Relaxed structures: TaMnRh6

In TaMnRh6, a fraction x of the Rh atoms was replaced by Ni. Every composition used one cell of 8 atoms with 6 of these sites, and the atoms and the lattice relaxed.

TaMnRh6 (P4/mmm), spin-polarized, relaxed in PBEsol (VASP):
{"group": "P4/mmm", "cell": {"a": 5.386, "c": 3.798}, "sites": [["Mn", "1c", 0.5, 0.5, 0], ["Rh", "2f", 0, 0.5, 0], ["Rh", "4k", 0.2535, 0.2535, 0.5], ["Ta", "1a", 0, 0, 0]]}

TaMnRh6 (P4/mmm), spin-polarized, relaxed in BEEF-vdW (VASP):
{"group": "P4/mmm", "cell": {"a": 5.488, "c": 3.872}, "sites": [["Mn", "1c", 0.5, 0.5, 0], ["Rh", "2f", 0, 0.5, 0], ["Rh", "4k", 0.2515, 0.2515, 0.5], ["Ta", "1a", 0, 0, 0]]}

TaMnNiRh5 (Pmmm), spin-polarized, relaxed in PBEsol (VASP):
{"group": "Pmmm", "cell": {"a": 3.705, "b": 5.365, "c": 5.403}, "sites": [["Mn", "1g", 0, 0.5, 0.5], ["Ni", "1e", 0, 0.5, 0], ["Rh", "1c", 0, 0, 0.5], ["Rh", "4v", 0.5, 0.2577, 0.2495], ["Ta", "1a", 0, 0, 0]]}

TaMnNiRh5 (Pmmm), spin-polarized, relaxed in BEEF-vdW (VASP):
{"group": "Pmmm", "cell": {"a": 3.772, "b": 5.468, "c": 5.511}, "sites": [["Mn", "1g", 0, 0.5, 0.5], ["Ni", "1e", 0, 0.5, 0], ["Rh", "1c", 0, 0, 0.5], ["Rh", "4v", 0.5, 0.2562, 0.2476], ["Ta", "1a", 0, 0, 0]]}

TaMnNi3Rh3 (Amm2), spin-polarized, relaxed in PBEsol (VASP):
{"group": "Amm2", "cell": {"a": 3.721, "b": 7.47, "c": 7.293}, "sites": [["Mn", "2a", 0, 0, 0.5044], ["Ni", "2b", 0.5, 0, 0.7441], ["Ni", "4e", 0.5, 0.248, 0.4999], ["Rh", "2b", 0.5, 0, 0.2527], ["Rh", "4d", 0, 0.2433, 0.7507], ["Ta", "2a", 0, 0, 0.9976]]}

TaMnNi3Rh3 (Amm2), spin-polarized, relaxed in BEEF-vdW (VASP):
{"group": "Amm2", "cell": {"a": 3.805, "b": 7.597, "c": 7.429}, "sites": [["Mn", "2a", 0, 0, 0.503], ["Ni", "2b", 0.5, 0, 0.7463], ["Ni", "4e", 0.5, 0.2487, 0.4996], ["Rh", "2b", 0.5, 0, 0.2497], ["Rh", "4d", 0, 0.2422, 0.7513], ["Ta", "2a", 0, 0, 0.9993]]}

TaMnNi5Rh (Pmmm), spin-polarized, relaxed in PBEsol (VASP):
{"group": "Pmmm", "cell": {"a": 3.605, "b": 5.107, "c": 5.138}, "sites": [["Mn", "1g", 0, 0.5, 0.5], ["Ni", "1e", 0, 0.5, 0], ["Ni", "4v", 0.5, 0.2589, 0.2476], ["Rh", "1c", 0, 0, 0.5], ["Ta", "1a", 0, 0, 0]]}

TaMnNi5Rh (Pmmm), spin-polarized, relaxed in BEEF-vdW (VASP):
{"group": "Pmmm", "cell": {"a": 3.681, "b": 5.202, "c": 5.235}, "sites": [["Mn", "1g", 0, 0.5, 0.5], ["Ni", "1e", 0, 0.5, 0], ["Ni", "4v", 0.5, 0.2575, 0.2461], ["Rh", "1c", 0, 0, 0.5], ["Ta", "1a", 0, 0, 0]]}

TaMnNi6 (P4/mmm), spin-polarized, relaxed in r2SCAN (VASP):
{"group": "P4/mmm", "cell": {"a": 5.098, "c": 3.581}, "sites": [["Mn", "1c", 0.5, 0.5, 0], ["Ni", "2f", 0, 0.5, 0], ["Ni", "4k", 0.2514, 0.2514, 0.5], ["Ta", "1a", 0, 0, 0]]}

TaMnNi6 (P4/mmm), spin-polarized, relaxed in BEEF-vdW (VASP):
{"group": "P4/mmm", "cell": {"a": 5.163, "c": 3.626}, "sites": [["Mn", "1c", 0.5, 0.5, 0], ["Ni", "2f", 0, 0.5, 0], ["Ni", "4k", 0.2518, 0.2518, 0.5], ["Ta", "1a", 0, 0, 0]]}
